Relaxed structures: ZrTiGe2Si2

In ZrTiGe2Si2, every Zr atom was replaced by Hf or Ta. Each began in the structure of ZrTiGe2Si2, and the atoms and the lattice relaxed within its symmetry.

TaTiGe2Si2 (C2), held on the lattice of ZrTiGe2Si2, relaxed in r2SCAN:
{"group": "C2", "cell": {"a": 5.059, "b": 8.659, "c": 5.103, "beta": 119.67}, "sites": [["Ge", "2a", 0, 0.1616, 0], ["Ge", "2b", 0, 0.9052, 0.5], ["Si", "2a", 0, 0.8375, 0], ["Si", "2b", 0, 0.5931, 0.5], ["Ta", "2a", 0, 0.502, 0], ["Ti", "2b", 0, 0.2506, 0.5]]}

TaTiGe2Si2 (C2), held on the lattice of ZrTiGe2Si2, relaxed in PBEsol:
{"group": "C2", "cell": {"a": 5.02, "b": 8.565, "c": 5.081, "beta": 119.55}, "sites": [["Ge", "2a", 0, 0.1631, 0], ["Ge", "2b", 0, 0.9071, 0.5], ["Si", "2a", 0, 0.8361, 0], ["Si", "2b", 0, 0.5909, 0.5], ["Ta", "2a", 0, 0.5021, 0], ["Ti", "2b", 0, 0.2507, 0.5]]}
